Relaxed structures: V2MoSi2

In V2MoSi2, every V atom was replaced by Ti or Nb. Each began in the structure of V2MoSi2, and the atoms and the lattice relaxed within its symmetry.

Ti2MoSi2 (P4/mbm), relaxed in PBEsol (Quantum ESPRESSO):
{"group": "P4/mbm", "cell": {"a": 6.488, "c": 3.437}, "sites": [["Mo", "2b", 0, 0, 0.5], ["Si", "4h", 0.129, 0.371, 0.5], ["Ti", "4g", 0.172, 0.672, 0]]}

Ti2MoSi2 (P4/mbm), relaxed in HSE06 (our DFT code):
{"group": "P4/mbm", "cell": {"a": 6.48, "c": 3.47}, "sites": [["Mo", "2b", 0, 0, 0.5], ["Si", "4h", 0.1289, 0.3711, 0.5], ["Ti", "4g", 0.1719, 0.6719, 0]]}

Nb2MoSi2 (P4/mbm), relaxed in PBEsol (Quantum ESPRESSO):
{"group": "P4/mbm", "cell": {"a": 6.559, "c": 3.501}, "sites": [["Mo", "2b", 0, 0, 0.5], ["Nb", "4g", 0.1698, 0.6698, 0], ["Si", "4h", 0.1303, 0.3697, 0.5]]}

Nb2MoSi2 (P4/mbm), relaxed in HSE06 (our DFT code):
{"group": "P4/mbm", "cell": {"a": 6.557, "c": 3.521}, "sites": [["Mo", "2b", 0, 0, 0.5], ["Nb", "4g", 0.1696, 0.6696, 0], ["Si", "4h", 0.1305, 0.3695, 0.5]]}

Ti2MoSi2 (P4/mbm), held on the lattice of V2MoSi2, relaxed in r2SCAN (our DFT code):
{"group": "P4/mbm", "cell": {"a": 6.435, "c": 3.236}, "sites": [["Mo", "2b", 0, 0, 0.5], ["Si", "4h", 0.1272, 0.3728, 0.5], ["Ti", "4g", 0.1729, 0.6729, 0]]}

Ti2MoSi2 (P4/mbm), held on the lattice of V2MoSi2, relaxed in PBEsol (Quantum ESPRESSO):
{"group": "P4/mbm", "cell": {"a": 6.423, "c": 3.203}, "sites": [["Mo", "2b", 0, 0, 0.5], ["Si", "4h", 0.1278, 0.3722, 0.5], ["Ti", "4g", 0.1726, 0.6726, 0]]}

Ti2MoSi2 (P4/mbm), held on the lattice of V2MoSi2, relaxed in HSE06 (our DFT code):
{"group": "P4/mbm", "cell": {"a": 6.405, "c": 3.217}, "sites": [["Mo", "2b", 0, 0, 0.5], ["Si", "4h", 0.1276, 0.3724, 0.5], ["Ti", "4g", 0.1728, 0.6728, 0]]}
